Relaxed structures from a DFT study of Pt on Cd's site in CdTe (F-43m)

They can include metastable forms and reference structures, such as a clean host or a free molecule. Learned potentials proposed many of the starting structures, and made any amorphous part.

A periodic cell (Cd26PtTe27, charge +2), relaxed in r2SCAN+rVV10:
54
Lattice="9.7754 0 -9.7754 0 9.7754 -9.7754 9.7754 9.7754 0" pbc="T T T"
Te 18.057 18.148 -18.058
Te 11.384 11.14 -17.93
Te 14.683 14.684 -17.94
Cd 9.801 6.619 -16.312
Cd 9.791 12.989 -16.262
Cd 13.036 16.286 -16.293
Te 14.667 11.462 -14.657
Te 17.944 14.681 -14.676
Te 14.665 17.917 -14.664
Te 11.424 8.131 -14.608
Te 8.162 11.39 -14.616
Te 11.392 14.688 -14.638
Cd 6.519 6.513 -13.031
Cd 9.786 9.766 -12.981
Cd 13.02 13.074 -13.007
Te 11.367 4.78 -11.364
Te 8.15 8.11 -11.397
Te 14.607 8.124 -11.425
Te 17.938 11.113 -11.398
Te 4.928 11.386 -11.386
Te 11.399 11.422 -11.399
Te 8.167 14.715 -11.388
Te 14.654 14.681 -11.377
Te 11.264 18.149 -11.276
Pt 9.777 0.142 -9.776
Cd 9.774 6.503 -9.775
Cd 3.232 6.618 -9.751
Cd 16.322 6.621 -9.797
Cd 6.566 9.767 -9.761
Cd 12.982 9.759 -9.79
Cd 3.276 12.981 -9.757
Cd 16.289 12.968 -9.781
Cd 9.771 13.052 -9.776
Te 8.184 4.779 -8.182
Te 11.399 8.107 -8.152
Te 14.617 11.383 -8.168
Te 11.383 14.709 -8.167
Te 4.934 8.133 -8.128
Te 8.15 11.421 -8.149
Cd 6.544 6.428 -6.56
Cd 9.763 9.762 -6.565
Cd 6.501 0.092 -6.497
Cd 3.245 3.312 -6.536
Cd 6.538 13.073 -6.534
Cd 3.345 9.724 -6.423
Te 8.12 8.122 -4.95
Te 4.886 4.865 -4.888
Te 11.387 11.386 -4.935
Cd 6.425 9.7 -3.352
Cd 3.278 0.088 -3.28
Cd 9.771 12.977 -3.269
Cd 6.534 3.312 -3.234
Cd 3.221 6.43 -3.221
Cd 9.756 6.625 -3.237

A periodic cell (Cd26PtTe27, charge +4), relaxed in r2SCAN+rVV10:
54
Lattice="9.7754 0 -9.7754 0 9.7754 -9.7754 9.7754 9.7754 0" pbc="T T T"
Te 11.181 11.232 -18.031
Te 18.063 18.05 -17.999
Te 14.646 14.637 -17.944
Cd 13.009 9.757 -16.283
Te 14.652 11.412 -14.673
Te 11.415 14.637 -14.676
Te 17.895 14.643 -14.67
Te 14.657 17.891 -14.669
Te 11.388 8.147 -14.632
Te 8.141 11.392 -14.613
Cd 6.515 6.516 -13.023
Cd 9.768 9.774 -12.988
Cd 13.026 13.041 -13.016
Te 11.375 4.876 -11.398
Te 8.134 8.122 -11.406
Te 14.664 8.15 -11.408
Te 4.874 11.369 -11.382
Te 11.407 11.396 -11.409
Te 8.16 14.65 -11.398
Te 14.663 14.645 -11.394
Te 11.227 18.044 -11.373
Te 18.11 11.219 -11.316
Cd 3.235 6.542 -9.754
Cd 9.767 6.545 -9.777
Cd 6.548 9.769 -9.779
Cd 12.994 9.766 -9.78
Cd 9.771 13.01 -9.78
Pt 9.764 19.468 -9.795
Cd 6.54 3.244 -9.738
Te 8.155 4.88 -8.161
Te 11.409 8.12 -8.159
Te 4.861 8.162 -8.165
Te 8.135 11.398 -8.159
Te 14.66 11.369 -8.183
Te 11.375 14.657 -8.176
Cd 3.281 3.29 -6.556
Cd 9.774 9.775 -6.57
Cd 6.495 0.068 -6.475
Cd 9.704 3.265 -6.485
Cd 0.057 6.501 -6.476
Cd 6.477 6.507 -6.539
Cd 13.025 6.512 -6.529
Cd 6.513 13.035 -6.537
Te 11.397 11.396 -4.953
Te 4.877 4.877 -4.895
Te 8.142 8.142 -4.949
Cd 3.267 0.069 -3.311
Cd 0.062 3.273 -3.31
Cd 3.266 6.504 -3.252
Cd 9.699 6.495 -3.32
Cd 6.509 9.737 -3.293
Cd 6.481 3.284 -3.236
Cd 3.217 3.236 -0.038
Cd 6.517 6.525 -0.037

A periodic cell (Cd26PtTe27), relaxed in r2SCAN+rVV10:
54
Lattice="9.7754 0 -9.7754 0 9.7754 -9.7754 9.7754 9.7754 0" pbc="T T T"
Te 18.198 17.924 -18.084
Te 11.276 11.315 -18.016
Te 14.669 14.721 -17.922
Cd 6.683 9.76 -16.404
Cd 12.979 9.867 -16.32
Cd 16.264 13.069 -16.288
Te 11.458 8.124 -14.669
Te 8.211 11.391 -14.697
Te 14.656 11.423 -14.665
Te 11.431 14.726 -14.655
Te 17.886 14.718 -14.673
Te 14.664 18.053 -14.665
Cd 9.826 9.765 -13.051
Cd 6.487 12.95 -13.058
Cd 9.731 3.32 -13.027
Cd 6.483 6.601 -13.047
Cd 16.36 9.872 -13.029
Cd 13.057 13.085 -13.036
Te 11.421 4.903 -11.418
Te 14.751 8.143 -11.423
Te 8.152 8.174 -11.411
Te 4.823 11.388 -11.367
Te 11.448 11.395 -11.424
Te 8.128 14.568 -11.433
Te 14.652 14.729 -11.399
Te 18.058 11.335 -11.346
Te 11.132 17.955 -11.251
Pt 9.755 0.044 -9.788
Cd 6.58 3.299 -9.836
Cd 9.794 6.549 -9.793
Cd 6.5 9.778 -9.765
Cd 13.088 9.761 -9.813
Cd 9.789 12.994 -9.787
Cd 6.61 16.301 -9.783
Cd 12.938 16.329 -9.761
Cd 12.978 3.289 -9.707
Te 8.168 4.907 -8.16
Te 4.829 8.162 -8.155
Te 11.424 8.174 -8.165
Te 14.754 11.369 -8.202
Te 8.119 11.412 -8.141
Te 11.437 14.566 -8.134
Cd 6.49 6.542 -6.557
Cd 9.846 3.308 -6.541
Cd 0.073 6.481 -6.514
Cd 13.067 6.599 -6.497
Cd 9.761 9.78 -6.534
Cd 13.094 12.947 -6.521
Te 4.911 4.843 -4.913
Te 8.117 8.147 -4.912
Te 11.362 11.406 -4.878
Cd 3.332 6.52 -3.258
Cd 9.703 6.507 -3.261
Cd 12.883 9.788 -3.15

A periodic cell (Cd26PtTe27, atomic moments summing to 1.4 μB), relaxed in r2SCAN+rVV10:
54
Lattice="9.7754 0 -9.7754 0 9.7754 -9.7754 9.7754 9.7754 0" pbc="T T T"
Cd 13.022 12.986 -19.501
Te 18.058 18.086 -18.063
Te 11.406 11.249 -17.911
Te 14.674 14.686 -17.939
Cd 9.764 6.599 -16.336
Cd 9.824 12.99 -16.296
Cd 16.302 13.076 -16.297
Te 14.665 11.447 -14.66
Te 11.393 14.686 -14.651
Te 17.942 14.683 -14.67
Te 14.666 17.939 -14.662
Te 11.419 8.118 -14.639
Te 8.157 11.395 -14.649
Cd 6.515 6.522 -13.033
Cd 9.788 9.77 -13.022
Cd 6.528 13.045 -13.017
Cd 19.51 12.978 -13.016
Cd 13.03 13.075 -13.02
Te 11.383 4.81 -11.384
Te 8.149 8.133 -11.397
Te 14.642 8.112 -11.423
Te 17.923 11.225 -11.407
Te 4.894 11.393 -11.394
Te 11.408 11.406 -11.405
Te 8.153 14.679 -11.401
Te 14.655 14.682 -11.377
Te 11.259 18.084 -11.275
Pt 9.784 0.194 -9.769
Cd 9.777 6.5 -9.774
Cd 3.205 6.597 -9.785
Cd 16.344 6.593 -9.763
Cd 6.518 9.769 -9.759
Cd 13.033 9.765 -9.789
Cd 9.774 13.04 -9.776
Cd 16.315 12.975 -9.815
Te 8.168 4.81 -8.167
Te 11.4 8.132 -8.152
Te 14.651 11.392 -8.157
Te 11.392 14.679 -8.154
Te 4.903 8.116 -8.129
Te 8.14 11.407 -8.146
Cd 6.553 0.022 -6.547
Cd 6.536 6.455 -6.543
Cd 13.041 6.528 -6.512
Cd 3.309 9.757 -6.459
Cd 9.76 9.768 -6.526
Cd 13.021 13.05 -6.531
Te 4.886 4.857 -4.888
Te 8.126 8.112 -4.917
Te 11.393 11.393 -4.904
Cd 6.466 9.747 -3.313
Cd 3.225 0.02 -3.229
Cd 3.236 6.456 -3.236
Cd 9.788 6.594 -3.218

A periodic cell (Cd26PtTe27, charge -2), relaxed in r2SCAN+rVV10:
54
Lattice="9.7754 0 -9.7754 0 9.7754 -9.7754 9.7754 9.7754 0" pbc="T T T"
Cd 12.945 12.952 -19.485
Cd 16.318 16.329 -19.467
Te 11.227 11.237 -18.101
Te 18.004 18.016 -18.034
Te 14.632 14.626 -17.944
Cd 12.946 9.875 -16.381
Cd 9.842 12.951 -16.382
Cd 16.261 13.048 -16.272
Cd 13.032 16.26 -16.292
Cd 19.453 16.339 -16.345
Cd 16.327 19.474 -16.342
Te 11.384 8.146 -14.709
Te 8.125 11.399 -14.694
Te 14.645 11.364 -14.681
Te 11.377 14.628 -14.694
Te 17.922 14.641 -14.653
Te 14.655 17.887 -14.668
Cd 9.772 9.789 -13.067
Cd 13.052 13.049 -13.069
Cd 13.008 6.56 -13.028
Cd 16.343 9.875 -12.979
Cd 19.461 12.962 -12.965
Cd 9.855 16.329 -13.003
Cd 16.292 16.281 -13.034
Cd 12.983 19.475 -12.996
Te 11.401 4.855 -11.421
Te 8.149 8.141 -11.402
Te 14.685 8.142 -11.404
Te 4.858 11.397 -11.423
Te 11.405 11.405 -11.414
Te 14.671 14.641 -11.406
Te 8.137 14.687 -11.411
Te 18.057 11.247 -11.265
Te 11.295 18.014 -11.32
Cd 16.357 12.963 -9.863
Cd 12.984 16.339 -9.87
Cd 9.775 6.479 -9.773
Cd 6.487 9.789 -9.777
Cd 13.059 9.782 -9.778
Cd 9.772 13.071 -9.781
Pt 9.756 19.463 -9.796
Te 4.845 8.146 -8.165
Te 11.4 14.691 -8.151
Te 8.128 4.854 -8.148
Te 11.401 8.134 -8.149
Te 8.139 11.405 -8.145
Te 14.678 11.404 -8.141
Cd 6.525 6.561 -6.539
Cd 9.774 9.782 -6.49
Cd 13.021 13.046 -6.527
Te 4.881 4.907 -4.894
Te 8.146 8.144 -4.861
Te 11.408 11.404 -4.869
Cd 6.518 3.268 -3.257

A periodic cell (Cd26PtTe27, charge -1, atomic moments summing to 0.7 μB), relaxed in r2SCAN+rVV10:
54
Lattice="9.7754 0 -9.7754 0 9.7754 -9.7754 9.7754 9.7754 0" pbc="T T T"
Cd 12.982 13.033 -19.483
Te 18.117 17.955 -18.077
Te 11.316 11.317 -18.011
Te 14.671 14.69 -17.935
Cd 16.429 19.508 -16.396
Cd 12.993 9.862 -16.333
Cd 9.851 13.038 -16.348
Cd 16.285 13.069 -16.289
Te 11.442 8.131 -14.682
Te 8.185 11.4 -14.7
Te 14.672 11.403 -14.677
Te 11.42 14.688 -14.676
Te 17.919 14.698 -14.675
Te 14.67 18.008 -14.672
Cd 6.505 6.57 -13.054
Cd 9.814 9.78 -13.059
Cd 6.509 12.985 -13.052
Cd 13.065 13.067 -13.057
Cd 16.352 9.857 -13.018
Cd 19.499 13.05 -13.01
Cd 9.789 16.308 -13.011
Cd 12.921 19.518 -12.948
Te 11.421 4.888 -11.422
Te 14.725 8.138 -11.423
Te 8.153 8.172 -11.409
Te 18.024 11.33 -11.354
Te 4.841 11.401 -11.398
Te 11.441 11.401 -11.42
Te 8.142 14.612 -11.432
Te 14.668 14.696 -11.411
Te 11.225 17.967 -11.269
Cd 16.36 13.036 -9.86
Pt 9.77 0.056 -9.791
Cd 9.792 6.532 -9.792
Cd 6.483 9.785 -9.77
Cd 13.092 9.777 -9.797
Cd 9.787 13.025 -9.784
Cd 6.598 16.315 -9.758
Cd 12.97 16.325 -9.806
Te 8.158 4.889 -8.163
Te 4.85 8.14 -8.15
Te 11.419 8.166 -8.163
Te 14.733 11.394 -8.175
Te 8.134 11.402 -8.148
Te 11.433 14.611 -8.14
Cd 9.793 16.31 -6.556
Cd 6.518 6.535 -6.545
Cd 13.065 6.563 -6.508
Cd 9.769 9.78 -6.51
Cd 13.075 12.986 -6.52
Te 4.905 4.866 -4.903
Te 8.138 8.133 -4.889
Te 11.39 11.407 -4.876
Cd 3.298 6.529 -3.258

A periodic cell (Cd26PtTe27, charge +1, atomic moments summing to 0.7 μB), relaxed in r2SCAN+rVV10:
54
Lattice="9.7754 0 -9.7754 0 9.7754 -9.7754 9.7754 9.7754 0" pbc="T T T"
Cd 13.034 12.996 -19.502
Te 18.082 18.075 -18.077
Te 11.36 11.229 -17.954
Te 14.681 14.692 -17.931
Cd 9.786 6.6 -16.316
Cd 9.825 13.002 -16.278
Cd 16.3 13.066 -16.296
Cd 13.069 9.771 -16.248
Te 14.663 11.441 -14.661
Te 17.932 14.688 -14.676
Te 14.665 17.95 -14.663
Te 11.424 8.132 -14.629
Te 8.174 11.386 -14.638
Te 11.405 14.693 -14.642
Cd 6.514 6.529 -13.034
Cd 9.793 9.761 -12.994
Cd 6.527 13.052 -13.016
Cd 13.034 13.066 -13.019
Te 11.387 4.796 -11.388
Te 8.158 8.111 -11.39
Te 14.633 8.128 -11.426
Te 17.964 11.208 -11.374
Te 4.906 11.38 -11.373
Te 11.401 11.422 -11.399
Te 8.147 14.689 -11.405
Te 14.652 14.69 -11.386
Te 11.238 18.075 -11.255
Pt 9.78 0.117 -9.772
Cd 9.775 6.467 -9.775
Cd 3.223 6.605 -9.763
Cd 16.327 6.602 -9.781
Cd 6.552 9.759 -9.754
Cd 12.998 9.754 -9.796
Cd 16.303 12.983 -9.814
Cd 9.772 13.069 -9.777
Te 8.163 4.795 -8.161
Te 11.39 8.109 -8.161
Te 14.641 11.377 -8.178
Te 4.912 8.135 -8.125
Te 8.148 11.422 -8.15
Te 11.4 14.685 -8.149
Cd 9.754 9.756 -6.554
Cd 6.549 0.064 -6.541
Cd 6.535 6.453 -6.542
Cd 13.041 6.532 -6.514
Cd 13.023 13.051 -6.533
Te 4.885 4.851 -4.889
Te 8.122 8.125 -4.923
Te 11.375 11.38 -4.916
Cd 6.476 9.758 -3.304
Cd 9.736 12.99 -3.259
Cd 3.231 0.063 -3.232
Cd 3.237 6.453 -3.235
Cd 9.771 6.597 -3.236

A periodic cell (Cd26PtTe27, charge +1, atomic moments summing to 2.1 μB), relaxed in r2SCAN+rVV10:
54
Lattice="9.7754 0 -9.7754 0 9.7754 -9.7754 9.7754 9.7754 0" pbc="T T T"
Te 11.289 11.284 -18.038
Te 17.993 18.028 -17.99
Te 14.66 14.666 -17.927
Cd 9.79 6.556 -16.29
Cd 13.029 9.778 -16.295
Cd 9.772 13.017 -16.287
Cd 16.298 13.054 -16.295
Te 14.662 11.415 -14.663
Te 11.402 14.667 -14.666
Te 17.926 14.666 -14.658
Te 14.664 17.926 -14.662
Te 11.413 8.147 -14.649
Te 8.162 11.394 -14.634
Cd 6.523 6.536 -13.027
Cd 9.788 9.768 -12.999
Cd 6.531 13.057 -13.016
Cd 13.032 13.054 -13.027
Te 11.403 4.855 -11.406
Te 8.159 8.124 -11.39
Te 14.649 8.143 -11.415
Te 4.915 11.392 -11.387
Te 11.403 11.416 -11.403
Te 8.155 14.686 -11.397
Te 14.669 14.665 -11.397
Te 18.031 11.288 -11.293
Te 11.338 18.028 -11.331
Cd 9.775 6.486 -9.775
Cd 3.258 6.554 -9.758
Cd 16.296 6.556 -9.787
Cd 6.549 9.765 -9.76
Cd 13.001 9.764 -9.788
Cd 3.259 13.016 -9.781
Cd 9.774 13.047 -9.775
Cd 16.295 13.014 -9.762
Pt 9.773 19.502 -9.778
Te 11.389 8.121 -8.16
Te 14.635 11.388 -8.163
Te 11.394 14.682 -8.155
Te 8.147 4.856 -8.143
Te 4.899 8.145 -8.135
Te 8.145 11.414 -8.147
Cd 6.513 0.066 -6.507
Cd 6.513 6.493 -6.51
Cd 13.033 6.537 -6.52
Cd 9.762 9.764 -6.549
Cd 13.021 13.054 -6.532
Te 4.886 4.858 -4.888
Te 8.136 8.143 -4.9
Te 11.387 11.39 -4.917
Cd 3.267 0.067 -3.264
Cd 3.263 6.493 -3.263
Cd 9.767 6.557 -3.255
Cd 6.521 9.775 -3.254
Cd 9.785 13.014 -3.259

A periodic cell (Cd26PtTe27, charge +3, atomic moments summing to 0.7 μB), relaxed in r2SCAN+rVV10:
54
Lattice="9.7754 0 -9.7754 0 9.7754 -9.7754 9.7754 9.7754 0" pbc="T T T"
Te 11.255 11.203 -18.026
Te 18.036 18.063 -18.017
Te 14.653 14.646 -17.943
Cd 13.024 9.756 -16.264
Te 14.654 11.415 -14.67
Te 11.403 14.644 -14.666
Te 17.907 14.644 -14.677
Te 14.656 17.886 -14.671
Te 11.393 8.143 -14.629
Te 8.142 11.389 -14.62
Cd 6.518 6.51 -13.025
Cd 9.768 9.772 -12.985
Cd 13.027 13.035 -13.021
Te 11.374 4.859 -11.395
Te 8.131 8.121 -11.405
Te 14.657 8.146 -11.409
Te 4.877 11.374 -11.391
Te 11.406 11.399 -11.405
Te 14.659 14.649 -11.394
Te 8.154 14.662 -11.395
Te 18.044 11.194 -11.325
Te 11.256 18.063 -11.345
Cd 6.537 3.232 -9.751
Cd 9.768 6.537 -9.779
Cd 3.229 6.558 -9.767
Cd 6.538 9.767 -9.779
Cd 12.999 9.761 -9.786
Cd 9.766 13.009 -9.786
Pt 9.763 19.507 -9.789
Te 8.157 4.861 -8.165
Te 11.405 8.119 -8.157
Te 4.865 8.157 -8.163
Te 8.133 11.398 -8.16
Te 14.653 11.373 -8.174
Te 11.376 14.666 -8.179
Cd 3.273 3.293 -6.555
Cd 9.772 9.771 -6.574
Cd 6.497 0.062 -6.481
Cd 9.724 3.245 -6.497
Cd 0.042 6.53 -6.498
Cd 6.481 6.507 -6.543
Cd 13.023 6.505 -6.535
Cd 6.509 13.029 -6.545
Te 4.876 4.875 -4.896
Te 8.134 8.14 -4.946
Te 11.395 11.391 -4.946
Cd 3.269 0.062 -3.307
Cd 0.044 3.249 -3.291
Cd 9.716 6.526 -3.3
Cd 6.501 9.744 -3.303
Cd 6.487 3.289 -3.235
Cd 3.265 6.503 -3.248
Cd 3.228 3.233 -0.026
Cd 6.525 6.547 -0.027

A periodic cell (Cd63PtTe64, charge +2), relaxed in r2SCAN+rVV10:
128
Lattice="-13.0339 0 13.0339 0 13.0339 13.0339 -13.0339 13.0339 0" pbc="T T T"
Cd -9.791 6.554 3.243
Cd -13.012 9.893 3.229
Cd -3.264 0.089 3.269
Cd -6.54 3.29 3.255
Cd -6.484 9.738 3.27
Cd -13.011 16.238 3.265
Cd -9.672 12.993 3.368
Te -4.883 4.875 4.881
Te -8.145 8.137 4.89
Te -11.38 11.405 4.94
Te -14.641 14.659 4.926
Cd -6.515 0.026 6.517
Cd -9.777 3.292 6.492
Cd -3.26 3.293 6.543
Cd -13.046 6.537 6.508
Cd -6.521 6.507 6.515
Cd -3.28 9.731 6.471
Cd -16.28 9.794 6.528
Cd -6.517 13.019 6.518
Cd -9.763 9.736 6.556
Cd -13.016 13.031 6.574
Cd -9.768 16.31 6.552
Te -4.894 8.133 8.142
Te -8.155 4.876 8.154
Te -11.413 8.113 8.177
Te -14.658 11.4 8.17
Te -8.151 11.403 8.15
Te -17.914 14.663 8.158
Te -11.397 14.679 8.168
Te -14.651 17.942 8.165
Cd -3.366 12.98 9.666
Cd -9.767 0.087 9.766
Cd -6.497 3.291 9.78
Cd -16.292 6.527 9.777
Cd -9.807 6.466 9.805
Cd -3.245 6.555 9.791
Cd -6.559 9.733 9.759
Cd -19.541 9.794 9.789
Cd -13.03 9.771 9.792
Cd -16.277 13.045 9.793
Cd -9.784 13.031 9.783
Cd -13.033 16.307 9.794
Cd -6.541 16.308 9.774
Te -11.435 4.796 11.438
Te -14.656 8.128 11.413
Te -8.178 8.111 11.415
Te -17.901 11.401 11.412
Te -11.408 11.403 11.409
Te -4.94 11.398 11.381
Te -21.148 14.655 11.43
Te -14.656 14.672 11.414
Te -8.168 14.679 11.396
Te -17.906 17.942 11.419
Te -11.409 17.947 11.41
Te -14.648 21.241 11.418
Pt -13.034 0.186 13.034
Cd -13.035 6.508 13.036
Cd -6.505 6.54 13.046
Cd -16.277 9.772 13.039
Cd -9.793 9.772 13.03
Cd -3.217 9.896 13.014
Cd -13.035 13.038 13.035
Cd -6.575 13.03 13.012
Cd -3.247 16.224 13.016
Cd -16.276 16.308 13.037
Cd -9.793 16.307 13.033
Cd -13.034 19.576 13.034
Cd -22.848 9.894 13.056
Cd -19.498 13.03 13.056
Cd -22.816 16.229 13.06
Te -14.519 24.688 14.53
Te -14.631 4.796 14.636
Te -4.921 14.652 14.641
Te -17.874 21.251 14.649
Te -17.895 8.114 14.655
Te -11.411 8.127 14.658
Te -21.136 11.407 14.689
Te -14.66 11.403 14.661
Te -8.168 11.399 14.659
Te -24.437 14.409 14.677
Te -17.902 14.679 14.671
Te -11.413 14.671 14.656
Te -21.197 17.896 14.672
Te -14.658 17.947 14.659
Te -8.164 17.941 14.651
Te -11.42 21.243 14.65
Cd -16.267 6.466 16.262
Cd -9.773 6.531 16.295
Cd -13.039 9.773 16.277
Cd -6.524 9.796 16.282
Cd -16.286 13.032 16.285
Cd -9.792 13.045 16.277
Cd -19.52 16.31 16.299
Cd -13.036 16.308 16.276
Cd -16.276 19.591 16.279
Te -14.655 8.111 17.89
Te -17.921 11.404 17.915
Te -11.41 11.4 17.902
Te -14.672 14.68 17.9
Te -8.155 14.662 17.913
Te -24.426 17.901 17.912
Te -11.417 17.943 17.905
Te -17.908 17.968 17.913
Te -21.175 21.192 17.925
Te -14.648 21.249 17.879
Te -17.894 24.447 17.898
Te -21.148 14.706 17.956
Cd -9.785 9.796 19.542
Cd -13.056 13.031 19.494
Cd -16.295 16.309 19.526
Cd -13.024 6.541 19.566
Cd -19.548 19.573 19.553
Te -14.691 11.397 21.122
Te -11.427 14.654 21.144
Te -17.952 14.702 21.15
Te -14.671 17.896 21.2
Te -21.186 17.969 21.196
Te -17.921 21.191 21.181
Te -24.451 21.251 21.227
Te -21.203 24.447 21.206
Cd -13.055 9.897 22.843
Cd -13.052 16.232 22.812
Cd -22.823 19.592 22.827
Te -14.668 14.405 24.426
Te -17.898 17.892 24.434
Te -21.224 21.251 24.456
Te -24.579 24.688 24.576
Cd -19.56 19.569 26.056

A periodic cell (Cd63PtTe64, charge +1, atomic moments summing to 0.7 μB), relaxed in r2SCAN+rVV10:
128
Lattice="-13.0339 0 13.0339 0 13.0339 13.0339 -13.0339 13.0339 0" pbc="T T T"
Cd -3.202 0.06 3.209
Cd -13.014 9.855 3.228
Cd -9.782 6.532 3.253
Cd -6.503 9.753 3.266
Cd -9.727 13.031 3.319
Te -4.882 4.868 4.881
Te -8.143 8.131 4.892
Te -11.383 11.402 4.918
Te -14.629 14.658 4.9
Cd -6.516 0.014 6.518
Cd -13.043 6.537 6.507
Cd -6.52 6.499 6.516
Cd -9.765 9.75 6.539
Cd -3.274 9.747 6.492
Cd -16.282 9.797 6.518
Cd -6.518 13.028 6.517
Cd -16.284 16.304 6.527
Cd -9.766 16.309 6.542
Cd -13.012 13.027 6.552
Te -4.895 8.129 8.14
Te -8.147 11.4 8.149
Te -8.154 4.868 8.154
Te -11.406 8.123 8.164
Te -14.656 11.402 8.164
Te -17.916 14.66 8.159
Te -11.399 14.675 8.162
Te -14.655 17.931 8.155
Cd -3.311 13.023 9.717
Cd -9.831 0.059 9.827
Cd -16.297 6.532 9.774
Cd -9.797 6.48 9.796
Cd -3.255 6.534 9.783
Cd -19.555 9.798 9.789
Cd -13.031 9.767 9.788
Cd -6.537 9.75 9.765
Cd -16.279 13.04 9.792
Cd -9.779 13.031 9.779
Cd -19.549 16.303 9.79
Cd -13.031 16.307 9.79
Cd -6.532 16.307 9.773
Te -11.423 4.819 11.423
Te -14.655 8.127 11.414
Te -8.163 8.123 11.407
Te -17.906 11.401 11.415
Te -11.406 11.401 11.407
Te -4.91 11.401 11.384
Te -21.178 14.655 11.443
Te -14.657 14.672 11.415
Te -8.159 14.673 11.4
Te -17.917 17.93 11.416
Te -11.41 17.944 11.411
Te -14.661 21.205 11.406
Pt -13.033 0.17 13.034
Cd -19.561 6.537 13.025
Cd -13.035 6.49 13.035
Cd -6.504 6.541 13.044
Cd -16.281 9.767 13.039
Cd -9.788 9.767 13.031
Cd -3.209 9.865 13.018
Cd -13.034 13.035 13.034
Cd -6.55 13.024 13.011
Cd -16.281 16.307 13.04
Cd -9.788 16.306 13.03
Cd -13.035 19.581 13.035
Cd -22.858 9.863 13.055
Cd -19.522 13.025 13.058
Cd -22.83 16.259 13.081
Te -14.475 24.594 14.499
Te -14.643 4.819 14.648
Te -4.893 14.652 14.628
Te -17.879 21.239 14.65
Te -17.906 8.125 14.664
Te -11.413 8.126 14.656
Te -21.165 11.407 14.687
Te -14.661 11.401 14.663
Te -8.162 11.4 14.657
Te -24.461 14.495 14.661
Te -17.911 14.673 14.669
Te -11.412 14.671 14.656
Te -21.185 17.916 14.674
Te -14.658 17.944 14.66
Te -8.152 17.93 14.654
Te -11.408 21.206 14.664
Cd -16.273 6.48 16.271
Cd -9.769 6.539 16.299
Cd -13.038 9.767 16.281
Cd -6.511 9.801 16.283
Cd -16.29 13.032 16.289
Cd -9.79 13.04 16.279
Cd -26.026 16.266 16.289
Cd -19.531 16.307 16.302
Cd -13.038 16.306 16.281
Cd -6.522 16.302 16.279
Cd -16.279 19.583 16.282
Te -14.663 8.122 17.903
Te -17.923 11.4 17.918
Te -11.412 11.4 17.907
Te -21.16 14.693 17.946
Te -14.669 14.674 17.908
Te -8.153 14.659 17.912
Te -24.427 17.919 17.921
Te -11.414 17.93 17.916
Te -17.913 17.96 17.916
Te -21.172 21.208 17.928
Te -14.651 21.234 17.888
Te -17.875 24.467 17.88
Cd -13.059 13.024 19.517
Cd -16.299 16.305 19.533
Cd -9.786 16.303 19.543
Cd -13.028 6.54 19.565
Cd -9.784 9.8 19.554
Cd -19.549 19.575 19.554
Te -14.688 11.397 21.15
Te -17.943 14.688 21.161
Te -11.439 14.654 21.169
Te -14.674 17.915 21.185
Te -21.184 17.961 21.194
Te -24.449 21.235 21.218
Te -17.925 21.206 21.18
Te -21.223 24.467 21.226
Cd -13.054 9.857 22.843
Cd -13.074 16.261 22.818
Cd -22.82 19.584 22.825
Te -14.642 14.494 24.441
Te -17.91 17.91 24.436
Te -21.22 21.239 24.457
Te -24.622 24.593 24.608
Cd -16.267 16.251 26.028
